Relaxed structures: HfLi4Zn

In HfLi4Zn, every Li atom was replaced by Mn, Ni or Ag. Each began in the structure of HfLi4Zn, and the atoms and the lattice relaxed within its symmetry.

HfLi4Zn (F-43m), relaxed in r2SCAN (VASP):
{"group": "F-43m", "cell": {"a": 7.262}, "sites": [["Hf", "4a", 0, 0, 0], ["Li", "16e", 0.1236, 0.1236, 0.3764], ["Zn", "4d", 0.25, 0.25, 0.75]]}

HfLi4Zn (F-43m), relaxed in SOGGA (VASP):
{"group": "F-43m", "cell": {"a": 7.182}, "sites": [["Hf", "4a", 0, 0, 0], ["Li", "16e", 0.1238, 0.1238, 0.3762], ["Zn", "4d", 0.25, 0.25, 0.75]]}

HfMn4Zn (F-43m), relaxed in SOGGA (VASP):
{"group": "F-43m", "cell": {"a": 6.687}, "sites": [["Hf", "4a", 0, 0, 0], ["Mn", "16e", 0.1237, 0.1237, 0.3763], ["Zn", "4d", 0.25, 0.25, 0.75]]}

HfNi4Zn (F-43m), relaxed in PBEsol (VASP):
{"group": "F-43m", "cell": {"a": 6.659}, "sites": [["Hf", "4a", 0, 0, 0], ["Ni", "16e", 0.1243, 0.1243, 0.6243], ["Zn", "4c", 0.25, 0.25, 0.25]]}

HfNi4Zn (F-43m), relaxed in SOGGA (VASP):
{"group": "F-43m", "cell": {"a": 6.642}, "sites": [["Hf", "4a", 0, 0, 0], ["Ni", "16e", 0.1243, 0.1243, 0.6243], ["Zn", "4c", 0.25, 0.25, 0.25]]}

HfAg4Zn (F-43m), unstable to distortion according to a learned potential, relaxed in PBEsol (VASP):
{"group": "F-43m", "cell": {"a": 7.502}, "sites": [["Ag", "16e", 0.1249, 0.1249, 0.3751], ["Hf", "4a", 0, 0, 0], ["Zn", "4d", 0.25, 0.25, 0.75]]}

HfAg4Zn (F-43m), unstable to distortion according to a learned potential, relaxed in SOGGA (VASP):
{"group": "F-43m", "cell": {"a": 7.473}, "sites": [["Ag", "16e", 0.1249, 0.1249, 0.3751], ["Hf", "4a", 0, 0, 0], ["Zn", "4d", 0.25, 0.25, 0.75]]}

HfAg4Zn (F-43m), held on the lattice of HfLi4Zn, relaxed in r2SCAN (VASP):
{"group": "F-43m", "cell": {"a": 7.262}, "sites": [["Ag", "16e", 0.1249, 0.1249, 0.6249], ["Hf", "4a", 0, 0, 0], ["Zn", "4c", 0.25, 0.25, 0.25]]}

HfAg4Zn (F-43m), held on the lattice of HfLi4Zn, relaxed in PBEsol (VASP):
{"group": "F-43m", "cell": {"a": 7.192}, "sites": [["Ag", "16e", 0.1249, 0.1249, 0.3751], ["Hf", "4a", 0, 0, 0], ["Zn", "4d", 0.25, 0.25, 0.75]]}

HfAg4Zn (F-43m), held on the lattice of HfLi4Zn, relaxed in SOGGA (VASP):
{"group": "F-43m", "cell": {"a": 7.183}, "sites": [["Ag", "16e", 0.1249, 0.1249, 0.6249], ["Hf", "4a", 0, 0, 0], ["Zn", "4c", 0.25, 0.25, 0.25]]}
